Hf2Sn2S2Se5Te (P3m1)

Hf2Sn2S2Se5Te was modelled from Zr4S2Se5Te (P3m1; itself made from ZrSe2 by substitution) by replacing Zr by Sn, then making a 2 + 2 superlattice of Sn and Hf (0001) planes (on the ordered crystal's own axes).

r2SCAN+D3(BJ): meta-GGA DFT (VASP), gave the structure
rev-vdW-DF2: plane-wave DFT (VASP), relaxed for itself

Computing times, on virtual CPUs of a shared Intel Xeon server
Method | k-points | One run
r2SCAN+D3(BJ) (VASP) | 9×9×1 | not given
r2SCAN+D3(BJ) (GPAW) | 9×9×1 | 4.6 min on 6 CPUs
rev-vdW-DF2 (VASP) | 9×9×1 | not given
SCAN (GPAW) | 9×9×1 | 3.5 min on 6 CPUs
r2SCAN-L (VASP) | 9×9×1 | not given
HSE06+D3(BJ) (VASP) | 8×8×1 | not given
One run is the wall time to compute the 12-atom cell from scratch, at fixed geometry with those k-points, plus any analysis of its bands, orbitals and charges, which differs between methods. HSE06+D3(BJ) (VASP) takes its exact exchange from every second k-point along each axis.

The formation energy's elemental references include the S8 molecule. The density of states is a broadened average over interpolated bands, and can be 20% or more from the value at the Fermi level itself.

Method | Formation energy (eV/atom) | Volume per atom (Å³) | Density of states within 0.4 eV of E_F (states/eV per atom)
r2SCAN+D3(BJ) | −0.976 | 25.56 | 0.12
rev-vdW-DF2 | −0.836 | 25.45 | 0.15

It has no band gap in r2SCAN+D3(BJ). It has none in HSE06+D3(BJ) either.

The crystal is trigonal (P3m1). Its primitive cell in fractional coordinates:
a, b, c = 3.772, 3.772, 24.887 Å; α, β, γ = 90°, 90°, 120°
S 0.3333 0.6667 0.693
S 0.3333 0.6667 0.9385
Se 0.3333 0.6667 0.1792
Se 0.6667 0.3333 0.0551
Se 0.3333 0.6667 0.4438
Se 0.6667 0.3333 0.5718
Se 0.6667 0.3333 0.8143
Hf 0 0 0.9922
Hf 0 0 0.2392
Sn 0 0 0.508
Sn 0 0 0.7506
Te 0.6667 0.3333 0.3142